Relaxed structures: TiAl

Hydrostatic pressure was applied to TiAl. The atoms and the lattice relaxed at each pressure.

TiAl (P4/mmm), at 2 GPa, relaxed in vdW-DF-cx (VASP):
{"group": "P4/mmm", "cell": {"a": 2.788, "c": 4.026}, "sites": [["Al", "1a", 0, 0, 0], ["Ti", "1d", 0.5, 0.5, 0.5]]}

TiAl (P4/mmm), at 2 GPa, relaxed in r2SCAN (our DFT code):
{"group": "P4/mmm", "cell": {"a": 2.799, "c": 4.034}, "sites": [["Al", "1a", 0, 0, 0], ["Ti", "1d", 0.5, 0.5, 0.5]]}

TiAl (P4/mmm), at 2 GPa, relaxed in PBE (CP2K):
{"group": "P4/mmm", "cell": {"a": 2.809, "c": 4.047}, "sites": [["Al", "1a", 0, 0, 0], ["Ti", "1d", 0.5, 0.5, 0.5]]}

TiAl (P4/mmm), at 4 GPa, relaxed in vdW-DF-cx (VASP):
{"group": "P4/mmm", "cell": {"a": 2.774, "c": 4.005}, "sites": [["Al", "1a", 0, 0, 0], ["Ti", "1d", 0.5, 0.5, 0.5]]}

TiAl (P4/mmm), at 4 GPa, relaxed in r2SCAN (our DFT code):
{"group": "P4/mmm", "cell": {"a": 2.786, "c": 4.012}, "sites": [["Al", "1a", 0, 0, 0], ["Ti", "1d", 0.5, 0.5, 0.5]]}

TiAl (P4/mmm), at 4 GPa, relaxed in PBE (CP2K):
{"group": "P4/mmm", "cell": {"a": 2.794, "c": 4.024}, "sites": [["Al", "1a", 0, 0, 0], ["Ti", "1d", 0.5, 0.5, 0.5]]}

TiAl (P4/mmm), at 6 GPa, relaxed in vdW-DF-cx (VASP):
{"group": "P4/mmm", "cell": {"a": 2.761, "c": 3.986}, "sites": [["Al", "1a", 0, 0, 0], ["Ti", "1d", 0.5, 0.5, 0.5]]}

TiAl (P4/mmm), at 8 GPa, relaxed in vdW-DF-cx (VASP):
{"group": "P4/mmm", "cell": {"a": 2.748, "c": 3.968}, "sites": [["Al", "1a", 0, 0, 0], ["Ti", "1d", 0.5, 0.5, 0.5]]}

TiAl (P4/mmm), at 8 GPa, relaxed in r2SCAN (our DFT code):
{"group": "P4/mmm", "cell": {"a": 2.76, "c": 3.975}, "sites": [["Al", "1a", 0, 0, 0], ["Ti", "1d", 0.5, 0.5, 0.5]]}

TiAl (P4/mmm), at 8 GPa, relaxed in PBE (CP2K):
{"group": "P4/mmm", "cell": {"a": 2.767, "c": 3.983}, "sites": [["Al", "1a", 0, 0, 0], ["Ti", "1d", 0.5, 0.5, 0.5]]}
